Relaxed structures: YNbPtZn

Biaxial strain was applied to YNbPtZn in the (001) plane. Positive strain is tensile. Indices refer to the conventional cell of the ordered crystal (Pm). The atoms and the rest of the lattice relaxed, so that the only stress is the imposed one.

YNbPtZn (Pm), -1% biaxial strain in the (001) plane, relaxed in PBE (VASP):
{"group": "Pm", "cell": {"a": 3.377, "b": 4.413, "c": 5.32, "beta": 102.24}, "sites": [["Nb", "1b", 0.3379, 0.5, 0.2027], ["Pt", "1a", 0.0082, 0, 0.3351], ["Y", "1a", 0.6118, 0, 0.8165], ["Zn", "1b", 0.0421, 0.5, 0.6457]]}

YNbPtZn (Pm), -0.5% biaxial strain in the (001) plane, relaxed in PBE (VASP):
{"group": "Pm", "cell": {"a": 3.394, "b": 4.435, "c": 5.285, "beta": 101.95}, "sites": [["Nb", "1b", 0.3391, 0.5, 0.2036], ["Pt", "1a", 0.0119, 0, 0.3336], ["Y", "1a", 0.6086, 0, 0.8156], ["Zn", "1b", 0.0404, 0.5, 0.6471]]}

YNbPtZn (Pm), +0.5% biaxial strain in the (001) plane, relaxed in PBE (VASP):
{"group": "Pm", "cell": {"a": 3.43, "b": 4.479, "c": 5.211, "beta": 101.27}, "sites": [["Nb", "1b", 0.3428, 0.5, 0.2054], ["Pt", "1a", 0.0188, 0, 0.3306], ["Y", "1a", 0.6019, 0, 0.8135], ["Zn", "1b", 0.0365, 0.5, 0.6505]]}

YNbPtZn (Pm), +1% biaxial strain in the (001) plane, relaxed in PBE (VASP):
{"group": "Pm", "cell": {"a": 3.447, "b": 4.502, "c": 5.169, "beta": 100.87}, "sites": [["Nb", "1b", 0.3448, 0.5, 0.2063], ["Pt", "1a", 0.0227, 0, 0.329], ["Y", "1a", 0.5983, 0, 0.8123], ["Zn", "1b", 0.0342, 0.5, 0.6524]]}

YNbPtZn (Pm), +1% biaxial strain in the (001) plane, other dimensions held, relaxed in PBE (VASP):
{"group": "Pm", "cell": {"a": 3.447, "b": 4.502, "c": 5.249, "beta": 101.75}, "sites": [["Nb", "1b", 0.3373, 0.5, 0.2057], ["Pt", "1a", 0.02, 0, 0.331], ["Y", "1a", 0.6048, 0, 0.8139], ["Zn", "1b", 0.0379, 0.5, 0.6494]]}
